Relaxed structures: NiCu2In

In NiCu2In, every In atom was replaced by Sn or Pt. Each began in the structure of NiCu2In, and the atoms and the lattice relaxed within its symmetry.

NiCu2In (P4/mmm), relaxed in LDA (GPAW):
{"group": "P4/mmm", "cell": {"a": 3.648, "c": 3.813}, "sites": [["Cu", "2e", 0, 0.5, 0.5], ["In", "1c", 0.5, 0.5, 0], ["Ni", "1a", 0, 0, 0]]}

NiCu2In (P4/mmm), relaxed in TPSS (VASP):
{"group": "P4/mmm", "cell": {"a": 3.709, "c": 3.881}, "sites": [["Cu", "2e", 0, 0.5, 0.5], ["In", "1c", 0.5, 0.5, 0], ["Ni", "1a", 0, 0, 0]]}

NiCu2In (P4/mmm), relaxed in r2SCAN-L (VASP):
{"group": "P4/mmm", "cell": {"a": 3.732, "c": 3.92}, "sites": [["Cu", "2e", 0, 0.5, 0.5], ["In", "1c", 0.5, 0.5, 0], ["Ni", "1a", 0, 0, 0]]}

NiCu2In (P4/mmm), relaxed in vdW-DF-C09 (SIESTA):
{"group": "P4/mmm", "cell": {"a": 3.705, "c": 3.86}, "sites": [["Cu", "2e", 0, 0.5, 0.5], ["In", "1c", 0.5, 0.5, 0], ["Ni", "1a", 0, 0, 0]]}

NiCu2Sn (P4/mmm), relaxed in LDA (GPAW):
{"group": "P4/mmm", "cell": {"a": 3.65, "c": 3.845}, "sites": [["Cu", "2e", 0, 0.5, 0.5], ["Ni", "1a", 0, 0, 0], ["Sn", "1c", 0.5, 0.5, 0]]}

NiCu2Sn (P4/mmm), relaxed in r2SCAN-L (VASP):
{"group": "P4/mmm", "cell": {"a": 3.734, "c": 3.934}, "sites": [["Cu", "2e", 0, 0.5, 0.5], ["Ni", "1a", 0, 0, 0], ["Sn", "1c", 0.5, 0.5, 0]]}

NiCu2Sn (P4/mmm), relaxed in vdW-DF-C09 (SIESTA):
{"group": "P4/mmm", "cell": {"a": 3.706, "c": 3.887}, "sites": [["Cu", "2e", 0, 0.5, 0.5], ["Ni", "1a", 0, 0, 0], ["Sn", "1c", 0.5, 0.5, 0]]}

NiCu2Pt (P4/mmm), relaxed in PBEsol (VASP):
{"group": "P4/mmm", "cell": {"a": 3.628, "c": 3.675}, "sites": [["Cu", "2e", 0, 0.5, 0.5], ["Ni", "1a", 0, 0, 0], ["Pt", "1c", 0.5, 0.5, 0]]}

NiCu2Pt (P4/mmm), relaxed in LDA (GPAW):
{"group": "P4/mmm", "cell": {"a": 3.591, "c": 3.644}, "sites": [["Cu", "2e", 0, 0.5, 0.5], ["Ni", "1a", 0, 0, 0], ["Pt", "1c", 0.5, 0.5, 0]]}

NiCu2Pt (P4/mmm), relaxed in TPSS (VASP):
{"group": "P4/mmm", "cell": {"a": 3.642, "c": 3.699}, "sites": [["Cu", "2e", 0, 0.5, 0.5], ["Ni", "1a", 0, 0, 0], ["Pt", "1c", 0.5, 0.5, 0]]}

NiCu2Pt (P4/mmm), relaxed in r2SCAN-L (VASP):
{"group": "P4/mmm", "cell": {"a": 3.667, "c": 3.728}, "sites": [["Cu", "2e", 0, 0.5, 0.5], ["Ni", "1a", 0, 0, 0], ["Pt", "1c", 0.5, 0.5, 0]]}

NiCu2Pt (P4/mmm), relaxed in vdW-DF-C09 (SIESTA):
{"group": "P4/mmm", "cell": {"a": 3.615, "c": 3.715}, "sites": [["Cu", "2e", 0, 0.5, 0.5], ["Ni", "1a", 0, 0, 0], ["Pt", "1c", 0.5, 0.5, 0]]}

NiCu2Pt (P4/mmm), held on the lattice of NiCu2In, spin-polarized, relaxed in r2SCAN (VASP):
{"group": "P4/mmm", "cell": {"a": 3.705, "c": 3.899}, "sites": [["Cu", "2e", 0, 0.5, 0.5], ["Ni", "1a", 0, 0, 0], ["Pt", "1c", 0.5, 0.5, 0]]}

NiCu2Pt (P4/mmm), held on the lattice of NiCu2In, spin-polarized, relaxed in PBEsol (VASP):
{"group": "P4/mmm", "cell": {"a": 3.694, "c": 3.868}, "sites": [["Cu", "2e", 0, 0.5, 0.5], ["Ni", "1a", 0, 0, 0], ["Pt", "1c", 0.5, 0.5, 0]]}

NiCu2Pt (P4/mmm), held on the lattice of NiCu2In, spin-polarized, relaxed in LDA (GPAW):
{"group": "P4/mmm", "cell": {"a": 3.648, "c": 3.813}, "sites": [["Cu", "2e", 0, 0.5, 0.5], ["Ni", "1a", 0, 0, 0], ["Pt", "1c", 0.5, 0.5, 0]]}

NiCu2Pt (P4/mmm), held on the lattice of NiCu2In, spin-polarized, relaxed in r2SCAN-L (VASP):
{"group": "P4/mmm", "cell": {"a": 3.732, "c": 3.92}, "sites": [["Cu", "2e", 0, 0.5, 0.5], ["Ni", "1a", 0, 0, 0], ["Pt", "1c", 0.5, 0.5, 0]]}

NiCu2Pt (P4/mmm), held on the lattice of NiCu2In, spin-polarized, relaxed in vdW-DF-C09 (SIESTA):
{"group": "P4/mmm", "cell": {"a": 3.705, "c": 3.86}, "sites": [["Cu", "2e", 0, 0.5, 0.5], ["Ni", "1a", 0, 0, 0], ["Pt", "1c", 0.5, 0.5, 0]]}
